Relaxed structures from a DFT study of B on Sc's site in Sc2O3 (Ia-3)

They can include metastable forms and reference structures, such as a clean host or a free molecule. Learned potentials proposed many of the starting structures, and made any amorphous part.

A periodic cell (BO48Sc31, charge -1, atomic moments summing to 0.7 μB), relaxed in r2SCAN:
80
Lattice="0 0 -9.8336 0 9.8336 0 9.8336 0 0" pbc="T T T"
Sc 0.03 0.045 -9.806
Sc 4.906 0.017 -9.811
Sc 0.011 4.927 -9.824
Sc 7.394 7.047 -9.828
Sc 2.54 7.737 -9.78
O 3.681 1.427 -9.101
O 6.312 3.629 -8.918
O 1.406 6.232 -8.864
O 8.517 8.554 -8.872
O 4.157 8.296 -8.74
O 8.91 1.386 -8.529
O 0.936 3.526 -8.548
O 5.9 6.296 -8.538
O 6.245 0.934 -8.44
O 3.627 4.033 -8.445
O 8.569 5.861 -8.433
O 1.485 8.933 -8.139
Sc 4.878 2.42 -7.751
Sc 0.033 7.386 -7.641
Sc 2.098 4.894 -7.381
Sc 7.029 4.919 -7.385
Sc 7.712 9.82 -7.362
Sc 4.857 7.422 -7.118
Sc 0.024 2.425 -7.032
B 1.983 9.334 -6.852
O 1.445 0.739 -6.368
O 8.568 3.932 -6.336
O 3.586 5.936 -6.327
O 6.108 8.897 -6.325
O 5.889 3.574 -6.229
O 0.876 6.19 -6.193
O 8.758 8.382 -6.189
O 3.131 8.742 -6.198
O 4.093 1.583 -6.093
O 8.5 1.256 -5.866
O 1.384 3.546 -5.866
O 6.281 6.217 -5.872
Sc 4.867 0.09 -4.999
Sc 7.361 2.792 -4.956
Sc 4.898 4.944 -4.953
Sc 2.34 7.07 -4.989
Sc 2.51 2.093 -4.933
Sc 9.809 4.864 -4.894
Sc 7.302 7.7 -4.896
Sc 0.049 9.699 -4.938
O 6.295 1.281 -4.035
O 3.511 3.651 -3.99
O 8.424 6.18 -3.958
O 1.425 8.521 -3.84
O 0.941 1.369 -3.657
O 3.948 6.366 -3.674
O 5.805 8.481 -3.652
O 8.86 3.487 -3.631
O 6.197 3.987 -3.55
O 1.265 5.86 -3.552
O 3.629 0.939 -3.512
O 8.547 8.849 -3.506
Sc 4.924 2.473 -2.82
Sc 9.828 7.369 -2.754
Sc 7.032 0.002 -2.479
Sc 7.71 4.901 -2.452
Sc 2.812 4.952 -2.486
Sc 2.115 0.017 -2.418
Sc 0.018 2.452 -2.128
Sc 4.908 7.405 -2.125
O 8.587 0.91 -1.367
O 1.289 4.002 -1.423
O 6.211 5.872 -1.398
O 3.636 8.909 -1.42
O 5.916 1.418 -1.334
O 4 3.575 -1.327
O 8.893 6.301 -1.274
O 0.943 8.451 -1.171
O 3.515 6.22 -0.959
O 6.364 8.553 -0.985
O 1.389 1.316 -0.932
O 8.46 3.62 -0.939
Sc 7.375 2.109 -0.004
Sc 2.501 2.829 -0.016
Sc 4.93 4.932 -0.009

A periodic cell (BO48Sc31, charge +1, atomic moments summing to 0.8 μB), relaxed in r2SCAN:
80
Lattice="0 0 -9.8336 0 9.8336 0 9.8336 0 0" pbc="T T T"
Sc 7.385 2.131 -9.823
O 3.632 1.355 -9.043
O 6.307 3.655 -8.908
O 1.37 6.231 -8.887
O 8.532 8.551 -8.884
O 4.163 8.273 -8.688
O 0.933 3.529 -8.551
O 8.917 1.384 -8.529
O 5.819 6.381 -8.545
O 6.246 0.936 -8.444
O 3.62 4.014 -8.435
O 8.521 5.865 -8.449
O 1.514 8.898 -8.148
Sc 4.873 2.414 -7.735
Sc 9.798 7.315 -7.691
Sc 2.102 4.902 -7.385
Sc 7.015 4.91 -7.377
Sc 7.732 9.821 -7.375
Sc 0.013 2.453 -7.044
Sc 4.903 7.36 -6.999
B 2.082 9.39 -6.959
O 1.438 0.648 -6.357
O 8.563 3.957 -6.352
O 3.605 5.905 -6.29
O 3.098 8.683 -6.274
O 6.139 8.886 -6.313
O 5.885 3.565 -6.22
O 0.907 6.259 -6.195
O 8.869 8.418 -6.185
O 4.084 1.553 -6.094
O 8.504 1.274 -5.859
O 1.391 3.544 -5.883
O 6.295 6.212 -5.857
Sc 4.925 0.117 -4.97
Sc 2.522 2.087 -4.936
Sc 7.373 2.813 -4.947
Sc 4.907 4.909 -4.924
Sc 9.823 4.878 -4.909
Sc 2.388 7.008 -4.915
Sc 7.345 7.715 -4.899
Sc 9.801 9.804 -4.851
O 6.314 1.295 -4.018
O 3.511 3.636 -3.978
O 8.438 6.196 -3.975
O 1.403 8.531 -3.939
O 0.935 1.381 -3.662
O 3.953 6.354 -3.653
O 5.823 8.47 -3.651
O 8.877 3.51 -3.641
O 3.638 0.925 -3.514
O 6.2 3.981 -3.539
O 1.276 5.85 -3.542
O 8.545 8.877 -3.499
Sc 4.919 2.479 -2.812
Sc 9.825 7.359 -2.783
Sc 7.023 0.014 -2.466
Sc 2.807 4.921 -2.469
Sc 7.71 4.911 -2.459
Sc 2.12 0.013 -2.443
Sc 0.013 2.467 -2.127
Sc 4.913 7.406 -2.117
O 8.574 0.925 -1.372
O 1.288 3.991 -1.408
O 6.203 5.877 -1.391
O 3.624 8.901 -1.389
O 5.911 1.436 -1.32
O 3.991 3.557 -1.307
O 8.888 6.312 -1.283
O 0.94 8.444 -1.21
O 1.395 1.303 -0.951
O 8.451 3.628 -0.952
O 6.337 8.573 -0.964
O 3.504 6.221 -0.947
Sc 0.012 0.064 -0.003
Sc 4.926 0.098 -0.033
Sc 2.486 2.808 -0.001
Sc 4.91 4.916 -0.008
Sc 9.83 4.908 -0.008
Sc 7.382 7.063 -0.02
Sc 2.463 7.698 -0.02

A periodic cell (BO48Sc31, charge +3, atomic moments summing to 0.9 μB), relaxed in r2SCAN:
80
Lattice="0 0 -9.8336 0 9.8336 0 9.8336 0 0" pbc="T T T"
O 3.408 1.17 -8.882
O 6.256 3.598 -8.885
O 8.59 8.524 -8.865
O 1.345 6.367 -8.825
O 4.078 8.242 -8.719
O 8.884 1.387 -8.572
O 0.904 3.593 -8.564
O 6.175 0.912 -8.452
O 5.825 6.299 -8.545
O 3.597 3.896 -8.443
O 8.484 5.804 -8.432
O 2.703 0.121 -8.254
Sc 4.91 2.431 -7.704
Sc 9.675 7.198 -7.637
Sc 2.106 4.923 -7.367
Sc 6.966 4.878 -7.366
Sc 7.741 9.82 -7.37
Sc 9.804 2.486 -7.064
Sc 4.894 7.385 -7.039
B 2.822 0.186 -6.626
O 1.487 0.643 -6.275
O 3.799 1.253 -6.299
O 8.518 3.945 -6.334
O 3.6 5.917 -6.316
O 6.175 8.888 -6.314
O 5.791 3.453 -6.203
O 0.907 6.253 -6.174
O 8.865 8.41 -6.187
O 3.302 8.749 -6.074
O 8.524 1.271 -5.877
O 1.362 3.56 -5.896
O 6.292 6.178 -5.869
Sc 2.413 2.126 -4.859
Sc 7.373 2.783 -4.926
Sc 4.897 4.924 -4.923
Sc 9.81 4.888 -4.895
Sc 2.402 7.054 -4.931
Sc 7.359 7.69 -4.915
Sc 0.003 9.779 -4.889
Sc 4.933 9.824 -4.913
O 6.286 1.266 -4.028
O 3.504 3.625 -4
O 8.435 6.191 -3.968
O 1.399 8.535 -3.914
O 3.948 6.327 -3.668
O 5.826 8.442 -3.656
O 3.623 0.944 -3.552
O 0.921 1.394 -3.638
O 8.86 3.507 -3.639
O 6.186 3.965 -3.545
O 1.277 5.856 -3.543
O 8.54 8.872 -3.514
Sc 4.902 2.458 -2.812
Sc 9.82 7.362 -2.779
Sc 2.791 4.907 -2.508
Sc 7.689 4.91 -2.468
Sc 7.014 9.83 -2.505
Sc 2.123 0.008 -2.445
Sc 4.923 7.345 -2.159
Sc 9.804 2.489 -2.139
O 8.516 0.955 -1.429
O 1.259 4.007 -1.406
O 6.184 5.846 -1.382
O 3.66 8.877 -1.444
O 5.838 1.374 -1.302
O 3.933 3.494 -1.292
O 8.867 6.32 -1.28
O 0.952 8.468 -1.195
O 3.502 6.167 -0.981
O 6.357 8.538 -0.961
O 1.358 1.312 -0.935
O 8.424 3.637 -0.937
Sc 9.725 0.074 -0.127
Sc 2.526 7.643 -0.108
Sc 4.991 9.754 -0.052
Sc 7.333 2.129 -0.006
Sc 2.364 2.865 -0.049
Sc 4.902 4.878 -0.008
Sc 9.795 4.938 -0.029
Sc 7.361 7.012 -0.011

A periodic cell (BO48Sc31, charge -2), relaxed in r2SCAN:
80
Lattice="0 0 -9.8336 0 9.8336 0 9.8336 0 0" pbc="T T T"
Sc 0.067 0.039 -9.776
Sc 4.932 0.019 -9.813
Sc 7.399 2.112 -9.828
Sc 0.031 4.943 -9.793
Sc 7.427 7.051 -9.794
Sc 2.559 7.757 -9.764
O 3.718 1.445 -9.119
O 6.329 3.634 -8.911
O 8.544 8.564 -8.851
O 1.445 6.238 -8.845
O 4.196 8.297 -8.743
O 8.927 1.389 -8.518
O 0.956 3.518 -8.539
O 5.917 6.296 -8.525
O 6.263 0.938 -8.433
O 3.644 4.035 -8.439
O 8.587 5.856 -8.426
O 1.521 8.966 -8.186
Sc 4.896 2.426 -7.748
Sc 0.131 7.465 -7.572
Sc 2.105 4.88 -7.37
Sc 7.057 4.93 -7.373
Sc 7.718 9.819 -7.349
Sc 4.862 7.442 -7.099
Sc 0.047 2.402 -7.009
B 1.886 9.193 -6.742
O 1.459 0.741 -6.348
O 8.584 3.918 -6.32
O 3.579 5.945 -6.334
O 6.123 8.907 -6.316
O 5.907 3.582 -6.226
O 0.853 6.128 -6.2
O 8.725 8.371 -6.175
O 3.238 8.759 -6.179
O 4.12 1.601 -6.084
O 8.516 1.243 -5.861
O 6.282 6.223 -5.861
O 1.399 3.531 -5.849
Sc 2.277 7.159 -5.097
Sc 4.859 0.077 -5.011
Sc 7.373 2.788 -4.955
Sc 0.111 9.645 -4.987
Sc 2.515 2.072 -4.935
Sc 9.826 4.847 -4.872
Sc 4.889 4.958 -4.946
Sc 7.306 7.697 -4.875
O 6.31 1.283 -4.03
O 3.519 3.648 -3.986
O 8.429 6.168 -3.943
O 1.442 8.523 -3.798
O 3.997 6.355 -3.654
O 0.959 1.365 -3.642
O 8.865 3.473 -3.611
O 1.272 5.867 -3.554
O 5.817 8.491 -3.641
O 3.642 0.937 -3.507
O 6.208 3.989 -3.546
O 8.564 8.835 -3.498
Sc 4.938 2.473 -2.822
Sc 0.012 7.365 -2.74
Sc 7.057 0.003 -2.479
Sc 2.825 4.973 -2.5
Sc 2.125 0.025 -2.407
Sc 7.72 4.897 -2.438
Sc 0.039 2.445 -2.115
Sc 4.92 7.407 -2.116
O 8.607 0.912 -1.353
O 1.305 4.008 -1.418
O 6.233 5.878 -1.381
O 3.654 8.922 -1.412
O 5.941 1.427 -1.33
O 4.022 3.586 -1.33
O 8.912 6.3 -1.259
O 0.958 8.451 -1.158
O 3.531 6.228 -0.951
O 6.395 8.558 -0.975
O 1.411 1.323 -0.917
O 8.48 3.624 -0.923
Sc 2.523 2.845 -0.019
Sc 4.945 4.943 -0.002

A periodic cell (BO96Sc63), relaxed in r2SCAN:
160
Lattice="-9.8336 -9.8336 0 -9.8336 0 -9.8336 0 -9.8336 -9.8336" pbc="T T T"
O -11.149 -11.12 -18.706
O -13.802 -13.339 -18.374
O -16.04 -15.642 -18.276
Sc -12.659 -14.764 -17.209
Sc -11.921 -9.845 -17.186
Sc -9.815 -7.372 -16.865
Sc -14.751 -12.293 -16.843
B -7.781 -10.261 -16.768
O -8.412 -9.148 -16.18
O -16.046 -13.81 -16.127
O -13.454 -10.769 -16.135
O -13.786 -16.109 -16.046
O -10.771 -11.245 -16.008
O -15.582 -18.109 -15.919
O -18.273 -16.109 -15.698
O -13.363 -13.456 -15.68
O -11.158 -8.551 -15.675
Sc -14.757 -19.562 -14.807
Sc -12.307 -16.852 -14.766
Sc -14.752 -14.762 -14.753
Sc -7.31 -7.739 -14.758
Sc -9.85 -14.779 -14.734
Sc -17.203 -12.644 -14.728
Sc -12.31 -11.957 -14.73
Sc -9.868 -9.86 -14.667
Sc -14.75 -9.828 -14.739
Sc -9.826 -4.921 -14.737
O -13.368 -18.383 -13.822
O -16.154 -16.042 -13.786
O -11.236 -13.476 -13.794
O -8.438 -11.134 -13.779
O -13.345 -8.539 -13.832
O -10.787 -16.16 -13.454
O -15.685 -13.359 -13.451
O -13.817 -11.221 -13.462
O -8.895 -8.449 -13.478
O -10.767 -6.309 -13.459
O -8.55 -13.809 -13.372
O -13.469 -15.7 -13.347
O -18.382 -13.813 -13.34
O -11.122 -10.792 -13.329
O -6.206 -8.92 -13.343
Sc -14.754 -17.208 -12.631
Sc -9.838 -12.314 -12.614
Sc -11.948 -14.765 -12.277
Sc -16.854 -14.746 -12.279
Sc -12.648 -9.825 -12.27
Sc -7.726 -9.834 -12.269
Sc -2.815 -9.836 -12.293
Sc -11.938 -4.91 -12.286
Sc -9.822 -17.203 -11.933
Sc -14.742 -12.279 -11.928
Sc -4.922 -12.273 -11.944
Sc -9.827 -7.375 -11.938
O -16.036 -10.774 -11.265
O -11.104 -18.752 -11.19
O -8.543 -15.673 -11.248
O -13.461 -13.822 -11.216
O -6.202 -10.759 -11.206
O -11.104 -8.894 -11.223
O -8.538 -5.856 -11.214
O -10.772 -13.37 -11.109
O -8.893 -11.235 -11.104
O -13.777 -8.424 -11.143
O -3.964 -8.437 -11.117
O -5.851 -6.319 -11.105
O -10.766 -3.517 -11.109
O -18.719 -11.209 -11.029
O -11.219 -16.051 -10.76
O -16.147 -13.472 -10.764
O -6.309 -13.444 -10.781
O -13.318 -11.127 -10.799
O -3.511 -11.112 -10.763
O -8.434 -8.544 -10.765
O -11.215 -6.201 -10.769
Sc -9.807 -19.618 -9.818
Sc -7.328 -16.849 -9.835
Sc -9.821 -14.755 -9.826
Sc -12.292 -12.639 -9.831
Sc -17.125 -11.942 -9.793
Sc -7.372 -11.941 -9.816
Sc -14.773 -9.817 -9.8
Sc -9.837 -9.838 -9.819
Sc -4.913 -9.833 -9.818
Sc -12.297 -7.723 -9.827
Sc -2.454 -7.733 -9.82
Sc -7.372 -7.025 -9.82
Sc -9.826 -4.916 -9.83
Sc -4.908 -4.921 -9.827
Sc -12.283 -2.797 -9.827
O -16.017 -8.433 -9.058
O -8.434 -13.463 -8.88
O -11.227 -11.126 -8.879
O -6.304 -8.544 -8.884
O -13.359 -6.2 -8.905
O -3.52 -6.22 -8.889
O -8.445 -3.601 -8.872
O -15.526 -11.381 -8.735
O -8.894 -16.149 -8.542
O -13.78 -13.394 -8.529
O -5.852 -11.223 -8.529
O -10.765 -8.449 -8.532
O -0.925 -8.443 -8.52
O -8.892 -6.305 -8.535
O -11.107 -13.815 -8.432
O -8.545 -10.775 -8.422
O -13.436 -8.898 -8.433
O -3.611 -8.906 -8.425
O -6.2 -5.851 -8.419
O -11.122 -3.983 -8.434
O -8.373 -0.912 -8.118
Sc -9.838 -12.297 -7.709
Sc -14.795 -7.42 -7.743
Sc -4.91 -7.378 -7.715
Sc -9.856 -2.512 -7.69
Sc -7.722 -14.759 -7.373
Sc -11.957 -9.835 -7.372
Sc -7.024 -9.835 -7.36
Sc -7.726 -4.921 -7.367
Sc -2.8 -4.915 -7.371
Sc -4.961 -2.427 -7.131
Sc -9.834 -7.386 -7.016
O -13.55 -10.779 -6.319
O -8.548 -8.904 -6.294
O -11.116 -5.861 -6.312
O -1.264 -5.877 -6.321
O -6.22 -3.903 -6.317
O -8.894 -13.373 -6.188
O -10.803 -11.235 -6.189
O -5.855 -8.438 -6.198
O -3.971 -6.304 -6.202
O -8.925 -3.558 -6.188
O -6.789 -1.13 -6.226
O -3.525 -3.622 -5.865
O -6.313 -11.12 -5.839
O -11.235 -8.553 -5.847
O -8.437 -6.211 -5.849
Sc -12.328 -11.944 -4.912
Sc -9.841 -9.838 -4.902
Sc -7.372 -7.725 -4.904
Sc -2.45 -7.022 -4.913
Sc -4.915 -4.888 -4.931
Sc -7.436 -2.808 -4.928
O -6.303 -6.184 -3.994
O -1.386 -3.621 -3.972
O -8.444 -11.123 -3.942
O -5.876 -3.473 -3.657
O -8.899 -8.44 -3.621
O -4.009 -1.367 -3.638
O -11.129 -10.775 -3.505
O -6.202 -8.876 -3.513
O -3.619 -5.835 -3.538
Sc -9.829 -12.28 -2.777
Sc -4.902 -7.359 -2.809
Sc -7.014 -4.904 -2.463
Sc -7.717 -9.827 -2.434
O -3.619 -3.955 -1.397
O -5.833 -6.268 -1.316
O -8.441 -8.53 -0.929
Sc -4.909 -4.909 0.002

A periodic cell (BO96Sc63, charge +2), relaxed in r2SCAN:
160
Lattice="-9.8336 -9.8336 0 -9.8336 0 -9.8336 0 -9.8336 -9.8336" pbc="T T T"
O -11.035 -11.134 -18.695
O -13.791 -13.355 -18.376
O -16.042 -15.654 -18.277
Sc -12.696 -14.809 -17.2
Sc -11.899 -9.84 -17.193
Sc -14.745 -12.297 -16.854
Sc -9.833 -7.344 -16.895
B -7.023 -9.863 -16.451
O -15.875 -18.553 -16.228
O -13.44 -10.78 -16.152
O -16.043 -13.81 -16.136
O -8.323 -9.309 -16.105
O -13.879 -16.229 -16.033
O -10.786 -11.265 -16.013
O -18.272 -16.14 -15.716
O -13.363 -13.497 -15.685
O -11.112 -8.557 -15.705
Sc -12.302 -16.863 -14.754
Sc -14.764 -14.772 -14.76
Sc -14.733 -9.829 -14.755
Sc -9.843 -14.773 -14.715
Sc -17.197 -12.642 -14.742
Sc -12.308 -11.972 -14.732
Sc -9.815 -9.905 -14.715
Sc -7.372 -7.767 -14.728
Sc -9.814 -4.929 -14.744
O -13.362 -18.384 -13.81
O -16.162 -16.074 -13.82
O -11.232 -13.477 -13.791
O -8.431 -11.144 -13.754
O -13.321 -8.545 -13.845
O -10.791 -16.151 -13.456
O -15.682 -13.379 -13.454
O -13.807 -11.225 -13.468
O -8.879 -8.446 -13.489
O -10.755 -6.315 -13.466
O -13.475 -15.696 -13.351
O -6.183 -8.898 -13.384
O -18.372 -13.821 -13.349
O -8.544 -13.814 -13.348
O -11.108 -10.799 -13.348
Sc -14.746 -17.203 -12.625
Sc -9.832 -12.307 -12.607
Sc -16.852 -14.769 -12.307
Sc -11.961 -14.749 -12.279
Sc -12.608 -9.826 -12.304
Sc -7.702 -9.842 -12.268
Sc -2.818 -9.835 -12.289
Sc -11.925 -4.917 -12.289
Sc -9.812 -17.156 -11.956
Sc -14.719 -12.29 -11.96
Sc -4.908 -12.285 -11.918
Sc -9.812 -7.378 -11.944
O -11.132 -18.7 -11.244
O -8.544 -15.654 -11.247
O -13.472 -13.811 -11.203
O -16.018 -10.8 -11.223
O -6.176 -10.75 -11.212
O -11.083 -8.892 -11.23
O -13.743 -8.42 -11.163
O -8.533 -5.843 -11.212
O -10.787 -13.346 -11.104
O -8.874 -11.225 -11.099
O -3.966 -8.428 -11.111
O -5.846 -6.298 -11.11
O -10.75 -3.515 -11.106
O -18.716 -11.204 -11.027
O -11.224 -16.029 -10.766
O -16.164 -13.463 -10.769
O -6.292 -13.439 -10.764
O -13.332 -11.115 -10.798
O -8.413 -8.533 -10.778
O -11.199 -6.196 -10.766
O -3.479 -11.106 -10.738
Sc -9.91 -19.562 -9.952
Sc -7.348 -16.817 -9.863
Sc -17.182 -11.99 -9.919
Sc -14.718 -9.745 -9.897
Sc -9.837 -14.733 -9.829
Sc -12.289 -12.609 -9.827
Sc -7.36 -11.936 -9.811
Sc -9.809 -9.83 -9.821
Sc -4.904 -9.821 -9.805
Sc -12.258 -7.725 -9.829
Sc -2.479 -7.684 -9.824
Sc -7.364 -7.014 -9.816
Sc -14.74 -4.913 -9.834
Sc -9.821 -4.922 -9.843
Sc -4.918 -4.908 -9.82
Sc -12.277 -2.807 -9.834
O -15.93 -8.361 -9.222
O -8.44 -13.455 -8.886
O -11.206 -11.111 -8.883
O -6.293 -8.529 -8.88
O -13.374 -6.236 -8.901
O -3.523 -6.164 -8.884
O -8.476 -3.492 -8.829
O -8.905 -16.131 -8.555
O -0.919 -8.442 -8.563
O -13.882 -13.259 -8.532
O -15.853 -11.169 -8.472
O -5.837 -11.214 -8.531
O -13.427 -8.933 -8.455
O -10.745 -8.43 -8.534
O -8.88 -6.261 -8.531
O -11.141 -13.791 -8.431
O -8.53 -10.769 -8.42
O -3.595 -8.876 -8.418
O -6.199 -5.83 -8.416
O -11.151 -4.028 -8.42
O -17.091 -10.462 -8.017
Sc -14.8 -7.452 -7.807
Sc -9.822 -12.287 -7.712
Sc -4.909 -7.364 -7.704
Sc -9.96 -2.627 -7.629
Sc -7.72 -14.752 -7.385
Sc -11.92 -9.828 -7.37
Sc -7.014 -9.829 -7.36
Sc -2.806 -4.89 -7.364
Sc -7.714 -4.905 -7.342
Sc -9.825 -7.368 -7.011
Sc -4.906 -2.456 -6.956
O -13.463 -10.773 -6.289
O -8.534 -8.889 -6.294
O -11.143 -5.858 -6.3
O -1.267 -5.868 -6.344
O -6.205 -3.922 -6.28
O -8.89 -13.384 -6.192
O -10.756 -11.225 -6.182
O -5.839 -8.432 -6.195
O -3.956 -6.293 -6.197
O -8.903 -3.551 -6.16
O -6.302 -11.12 -5.842
O -11.213 -8.544 -5.839
O -8.432 -6.2 -5.847
O -3.521 -3.609 -5.846
O -6.426 -1.166 -5.844
Sc -12.256 -11.938 -4.903
Sc -14.697 -9.834 -4.892
Sc -9.814 -9.821 -4.898
Sc -7.356 -7.717 -4.911
Sc -2.431 -7.033 -4.921
Sc -4.903 -4.915 -4.898
Sc -7.402 -2.812 -4.873
O -6.29 -6.189 -3.993
O -1.365 -3.63 -3.974
O -8.423 -11.12 -3.924
O -8.872 -8.427 -3.617
O -5.846 -3.493 -3.623
O -3.975 -1.386 -3.622
O -11.111 -10.774 -3.492
O -6.18 -8.884 -3.507
O -3.598 -5.846 -3.534
Sc -9.818 -12.294 -2.793
Sc -4.891 -7.354 -2.815
Sc -7.002 -4.896 -2.456
Sc -7.693 -9.805 -2.447
O -3.598 -3.958 -1.386
O -5.825 -6.252 -1.332
O -8.461 -8.524 -0.935

A periodic cell (BO96Sc63, charge +4), relaxed in r2SCAN:
160
Lattice="-9.8336 -9.8336 0 -9.8336 0 -9.8336 0 -9.8336 -9.8336" pbc="T T T"
O -11.03 -11.148 -18.7
O -13.805 -13.396 -18.378
O -16.04 -15.86 -18.27
Sc -12.67 -14.803 -17.193
Sc -11.889 -9.836 -17.2
Sc -14.735 -12.3 -16.867
Sc -9.844 -7.333 -16.889
O -16.023 -13.841 -16.166
O -13.423 -10.792 -16.168
B -6.959 -9.68 -16.221
O -15.838 -18.447 -16.081
O -8.28 -9.247 -16.11
O -13.852 -16.242 -16.021
O -10.759 -11.248 -16.019
O -18.281 -16.124 -15.711
O -13.344 -13.502 -15.689
O -11.098 -8.549 -15.705
Sc -14.741 -14.755 -14.751
Sc -17.194 -12.643 -14.766
Sc -12.264 -16.868 -14.733
Sc -9.823 -14.773 -14.714
Sc -19.656 -14.749 -14.749
Sc -12.284 -11.976 -14.749
Sc -9.804 -9.895 -14.714
Sc -4.827 -9.826 -14.647
Sc -7.392 -7.68 -14.637
O -13.315 -8.536 -13.852
O -13.34 -18.388 -13.789
O -16.138 -16.046 -13.801
O -11.211 -13.473 -13.792
O -8.405 -11.129 -13.761
O -10.768 -16.151 -13.451
O -15.673 -13.371 -13.482
O -13.773 -11.221 -13.489
O -8.885 -8.439 -13.471
O -10.757 -6.308 -13.467
O -13.455 -15.694 -13.354
O -18.368 -13.818 -13.362
O -11.082 -10.79 -13.362
O -8.524 -13.816 -13.337
O -6.178 -8.882 -13.343
Sc -14.721 -17.193 -12.6
Sc -9.815 -12.305 -12.606
Sc -12.567 -9.804 -12.364
Sc -16.855 -14.766 -12.314
Sc -11.944 -14.744 -12.282
Sc -2.804 -9.852 -12.267
Sc -11.927 -4.915 -12.296
Sc -7.695 -9.838 -12.243
Sc -9.819 -17.17 -11.966
Sc -14.69 -12.31 -12.016
Sc -4.91 -12.307 -11.899
Sc -9.816 -7.368 -11.936
O -11.124 -18.698 -11.253
O -15.974 -10.792 -11.262
O -8.532 -15.682 -11.223
O -13.457 -13.801 -11.213
O -6.173 -10.775 -11.205
O -11.094 -8.88 -11.23
O -13.767 -8.421 -11.158
O -8.529 -5.835 -11.217
O -10.768 -13.349 -11.104
O -18.697 -11.209 -11.059
O -8.871 -11.224 -11.095
O -3.95 -8.434 -11.102
O -5.841 -6.293 -11.106
O -10.755 -3.508 -11.117
O -11.213 -16.03 -10.771
O -16.145 -13.467 -10.811
O -13.283 -11.112 -10.838
O -8.421 -8.527 -10.765
O -11.201 -6.186 -10.758
O -6.285 -13.488 -10.745
O -3.475 -11.123 -10.73
Sc -9.933 -19.59 -9.972
Sc -17.17 -12.02 -10.014
Sc -14.569 -9.836 -10.006
Sc -7.443 -16.83 -9.886
Sc -9.815 -4.91 -9.857
Sc -14.741 -14.745 -9.828
Sc -9.845 -14.728 -9.823
Sc -12.263 -12.622 -9.83
Sc -7.355 -11.949 -9.806
Sc -9.808 -9.831 -9.82
Sc -4.899 -9.822 -9.8
Sc -12.238 -7.714 -9.829
Sc -2.472 -7.677 -9.818
Sc -7.359 -7.009 -9.813
Sc -14.739 -4.958 -9.825
Sc -12.286 -2.828 -9.836
O -8.424 -13.478 -8.88
O -11.216 -11.107 -8.884
O -16.192 -8.768 -8.912
O -6.286 -8.525 -8.883
O -13.371 -6.261 -8.864
O -3.514 -6.148 -8.889
O -8.456 -3.424 -8.821
O -8.904 -16.14 -8.562
O -13.903 -13.216 -8.551
O -15.817 -11.086 -8.584
O -0.893 -8.454 -8.571
O -5.832 -11.219 -8.535
O -13.473 -8.939 -8.479
O -10.762 -8.424 -8.533
O -8.875 -6.231 -8.534
O -11.143 -13.788 -8.439
O -8.529 -10.778 -8.424
O -3.583 -8.865 -8.416
O -6.19 -5.813 -8.417
O -11.151 -4.044 -8.429
O -16.753 -9.956 -8.321
Sc -9.813 -12.287 -7.712
Sc -14.708 -7.429 -7.694
Sc -4.905 -7.359 -7.706
Sc -9.982 -2.647 -7.62
Sc -7.705 -14.773 -7.381
Sc -11.919 -9.828 -7.366
Sc -7.011 -9.829 -7.369
Sc -2.81 -4.882 -7.364
Sc -7.698 -4.887 -7.344
Sc -9.814 -7.357 -7.021
Sc -4.887 -2.426 -6.966
O -1.273 -5.858 -6.353
O -13.478 -10.736 -6.272
O -8.531 -8.881 -6.305
O -11.129 -5.855 -6.286
O -6.199 -3.865 -6.286
O -8.876 -13.393 -6.207
O -10.762 -11.222 -6.193
O -5.831 -8.434 -6.204
O -3.96 -6.273 -6.199
O -8.899 -3.547 -6.153
O -6.288 -11.129 -5.854
O -8.412 -6.19 -5.857
O -3.529 -3.58 -5.867
O -6.469 -1.097 -5.948
O -11.21 -8.542 -5.846
Sc -12.251 -11.93 -4.903
Sc -9.81 -9.82 -4.912
Sc -4.889 -9.835 -4.948
Sc -7.349 -7.715 -4.93
Sc -2.43 -7.018 -4.927
Sc -4.903 -4.896 -4.904
Sc -7.407 -2.805 -4.869
O -8.419 -11.123 -3.95
O -6.284 -6.183 -3.986
O -1.373 -3.625 -3.985
O -8.863 -8.431 -3.62
O -5.85 -3.489 -3.616
O -3.972 -1.398 -3.603
O -11.105 -10.771 -3.498
O -6.171 -8.887 -3.532
O -3.606 -5.84 -3.539
Sc -9.822 -12.297 -2.813
Sc -4.899 -7.357 -2.844
Sc -7.682 -9.813 -2.492
Sc -6.993 -4.91 -2.455
O -3.61 -3.999 -1.367
O -5.861 -6.355 -1.285
O -8.436 -8.553 -0.924
